Relaxed structures: AgAlO2

In AgAlO2, one Ag atom in 8 was replaced by Cu, Au or Pb. All runs used one cell of 32 atoms, in which the atoms and the lattice relaxed.

AgAlO2 (P63/mmc), relaxed in vdW-DF3-opt2 (Quantum ESPRESSO):
{"group": "P6_3/mmc", "cell": {"a": 2.898, "c": 12.3}, "sites": [["Ag", "2c", "1/3", "2/3", 0.25], ["Al", "2a", 0, 0, 0], ["O", "4f", "1/3", "2/3", 0.0781]]}

Cu substituting for Ag in AgAlO2 (P63/mmc), 1 in 8, relaxed in r2SCAN (our DFT code):
{"group": "P-6m2", "cell": {"a": 5.75, "c": 12.144}, "sites": [["Ag", "1f", "2/3", "1/3", 0.5], ["Ag", "3j", 0.0003, 0.5001, 0], ["Ag", "3k", 0.1661, 0.3321, 0.5], ["Al", "2h", "1/3", "2/3", 0.249], ["Al", "6n", 0.333, 0.1665, 0.247], ["Cu", "1a", 0, 0, 0], ["O", "2g", 0, 0, 0.1606], ["O", "2i", "2/3", "1/3", 0.3271], ["O", "6n", 0.0002, 0.5001, 0.1713], ["O", "6n", 0.1649, 0.3298, 0.3258]]}

Cu substituting for Ag in AgAlO2 (P63/mmc), 1 in 8, relaxed in PBEsol (our DFT code):
{"group": "P-6m2", "cell": {"a": 5.754, "c": 12.079}, "sites": [["Ag", "1f", "2/3", "1/3", 0.5], ["Ag", "3j", 0.0003, 0.5002, 0], ["Ag", "3k", 0.1661, 0.3321, 0.5], ["Al", "2h", "1/3", "2/3", 0.2492], ["Al", "6n", 0.3328, 0.1664, 0.247], ["Cu", "1a", 0, 0, 0], ["O", "2g", 0, 0, 0.1603], ["O", "2i", "2/3", "1/3", 0.3276], ["O", "6n", 0.0004, 0.5002, 0.1707], ["O", "6n", 0.165, 0.33, 0.3266]]}

Cu substituting for Ag in AgAlO2 (P63/mmc), 1 in 8, relaxed in vdW-DF3-opt2 (Quantum ESPRESSO):
{"group": "P-6m2", "cell": {"a": 5.786, "c": 12.184}, "sites": [["Ag", "1f", "2/3", "1/3", 0.5], ["Ag", "3j", 0.0003, 0.5002, 0], ["Ag", "3k", 0.1661, 0.3321, 0.5], ["Al", "2h", "1/3", "2/3", 0.2492], ["Al", "6n", 0.3329, 0.1665, 0.247], ["Cu", "1a", 0, 0, 0], ["O", "2g", 0, 0, 0.1606], ["O", "2i", "2/3", "1/3", 0.3273], ["O", "6n", 0.0003, 0.5002, 0.1711], ["O", "6n", 0.1649, 0.3299, 0.3262]]}

Cu substituting for Ag in AgAlO2 (P63/mmc), 1 in 8, relaxed in r2SCAN+rVV10 (our DFT code):
{"group": "P-6m2", "cell": {"a": 5.731, "c": 12.118}, "sites": [["Ag", "1f", "2/3", "1/3", 0.5], ["Ag", "3j", 0.0003, 0.5002, 0], ["Ag", "3k", 0.1661, 0.3322, 0.5], ["Al", "2h", "1/3", "2/3", 0.2491], ["Al", "6n", 0.333, 0.1665, 0.247], ["Cu", "1a", 0, 0, 0], ["O", "2g", 0, 0, 0.1604], ["O", "2i", "2/3", "1/3", 0.3273], ["O", "6n", 0.0003, 0.5001, 0.1711], ["O", "6n", 0.1649, 0.3298, 0.3261]]}

Au substituting for Ag in AgAlO2 (P63/mmc), 1 in 8, relaxed in r2SCAN (our DFT code):
{"group": "P-6m2", "cell": {"a": 5.764, "c": 12.26}, "sites": [["Ag", "1f", "2/3", "1/3", 0.5], ["Ag", "3j", 0.5001, 0.0001, 0], ["Ag", "3k", 0.1663, 0.3326, 0.5], ["Al", "2h", "1/3", "2/3", 0.2497], ["Al", "6n", 0.3354, 0.1677, 0.2501], ["Au", "1a", 0, 0, 0], ["O", "2g", 0, 0, 0.1688], ["O", "2i", "2/3", "1/3", 0.3289], ["O", "6n", 0.1654, 0.3308, 0.3275], ["O", "6n", 0.5002, 0.0005, 0.1734]]}

Au substituting for Ag in AgAlO2 (P63/mmc), 1 in 8, relaxed in PBEsol (our DFT code):
{"group": "P-6m2", "cell": {"a": 5.766, "c": 12.193}, "sites": [["Ag", "1f", "2/3", "1/3", 0.5], ["Ag", "3j", 0.5001, 0.0001, 0], ["Ag", "3k", 0.1663, 0.3326, 0.5], ["Al", "2h", "1/3", "2/3", 0.2498], ["Al", "6n", 0.3353, 0.1676, 0.2502], ["Au", "1a", 0, 0, 0], ["O", "2g", 0, 0, 0.1686], ["O", "2i", "2/3", "1/3", 0.3295], ["O", "6n", 0.1655, 0.3311, 0.3282], ["O", "6n", 0.5002, 0.0004, 0.1727]]}

Au substituting for Ag in AgAlO2 (P63/mmc), 1 in 8, relaxed in vdW-DF3-opt2 (Quantum ESPRESSO):
{"group": "P-6m2", "cell": {"a": 5.799, "c": 12.301}, "sites": [["Ag", "1f", "2/3", "1/3", 0.5], ["Ag", "3j", 0.5001, 0.0001, 0], ["Ag", "3k", 0.1663, 0.3326, 0.5], ["Al", "2h", "1/3", "2/3", 0.2497], ["Al", "6n", 0.3353, 0.1676, 0.2502], ["Au", "1a", 0, 0, 0], ["O", "2g", 0, 0, 0.1692], ["O", "2i", "2/3", "1/3", 0.3291], ["O", "6n", 0.1656, 0.3312, 0.3278], ["O", "6n", 0.5002, 0.0004, 0.1731]]}

Au substituting for Ag in AgAlO2 (P63/mmc), 1 in 8, relaxed in r2SCAN+rVV10 (our DFT code):
{"group": "P-6m2", "cell": {"a": 5.744, "c": 12.232}, "sites": [["Ag", "1f", "2/3", "1/3", 0.5], ["Ag", "3j", 0.5001, 0.0001, 0], ["Ag", "3k", 0.1663, 0.3326, 0.5], ["Al", "2h", "1/3", "2/3", 0.2497], ["Al", "6n", 0.3354, 0.1677, 0.2501], ["Au", "1a", 0, 0, 0], ["O", "2g", 0, 0, 0.1688], ["O", "2i", "2/3", "1/3", 0.3291], ["O", "6n", 0.1655, 0.3309, 0.3277], ["O", "6n", 0.5002, 0.0005, 0.1732]]}

Pb substituting for Ag in AgAlO2 (P63/mmc), 1 in 8, relaxed in r2SCAN (our DFT code):
{"group": "P-6m2", "cell": {"a": 5.771, "c": 12.446}, "sites": [["Ag", "1f", "2/3", "1/3", 0.5], ["Ag", "3j", 0.5001, 0.0003, 0], ["Ag", "3k", 0.1675, 0.3351, 0.5], ["Al", "2h", "1/3", "2/3", 0.2519], ["Al", "6n", 0.3328, 0.1664, 0.2544], ["O", "2g", 0, 0, 0.1849], ["O", "2i", "2/3", "1/3", 0.3291], ["O", "6n", 0.1689, 0.3378, 0.3307], ["O", "6n", 0.5001, 0.0002, 0.1742], ["Pb", "1a", 0, 0, 0]]}

Pb substituting for Ag in AgAlO2 (P63/mmc), 1 in 8, relaxed in PBEsol (our DFT code):
{"group": "P-6m2", "cell": {"a": 5.773, "c": 12.382}, "sites": [["Ag", "1f", "2/3", "1/3", 0.5], ["Ag", "3j", 0.5002, 0.0003, 0], ["Ag", "3k", 0.1677, 0.3353, 0.5], ["Al", "2h", "1/3", "2/3", 0.2518], ["Al", "6n", 0.3329, 0.1664, 0.2547], ["O", "2g", 0, 0, 0.1849], ["O", "2i", "2/3", "1/3", 0.3299], ["O", "6n", 0.1691, 0.3381, 0.3315], ["O", "6n", 0.5002, 0.0003, 0.1735], ["Pb", "1a", 0, 0, 0]]}

Pb substituting for Ag in AgAlO2 (P63/mmc), 1 in 8, relaxed in vdW-DF3-opt2 (Quantum ESPRESSO):
{"group": "P-6m2", "cell": {"a": 5.806, "c": 12.493}, "sites": [["Ag", "1f", "2/3", "1/3", 0.5], ["Ag", "3j", 0.5002, 0.0003, 0], ["Ag", "3k", 0.1675, 0.3351, 0.5], ["Al", "2h", "1/3", "2/3", 0.2519], ["Al", "6n", 0.3329, 0.1664, 0.2546], ["O", "2g", 0, 0, 0.1846], ["O", "2i", "2/3", "1/3", 0.3294], ["O", "6n", 0.1689, 0.3378, 0.3309], ["O", "6n", 0.5001, 0.0003, 0.1739], ["Pb", "1a", 0, 0, 0]]}

Pb substituting for Ag in AgAlO2 (P63/mmc), 1 in 8, relaxed in r2SCAN+rVV10 (our DFT code):
{"group": "P-6m2", "cell": {"a": 5.752, "c": 12.416}, "sites": [["Ag", "1f", "2/3", "1/3", 0.5], ["Ag", "3j", 0.5001, 0.0003, 0], ["Ag", "3k", 0.1675, 0.335, 0.5], ["Al", "2h", "1/3", "2/3", 0.2518], ["Al", "6n", 0.3329, 0.1664, 0.2544], ["O", "2g", 0, 0, 0.1847], ["O", "2i", "2/3", "1/3", 0.3293], ["O", "6n", 0.1689, 0.3378, 0.3309], ["O", "6n", 0.5001, 0.0002, 0.1739], ["Pb", "1a", 0, 0, 0]]}
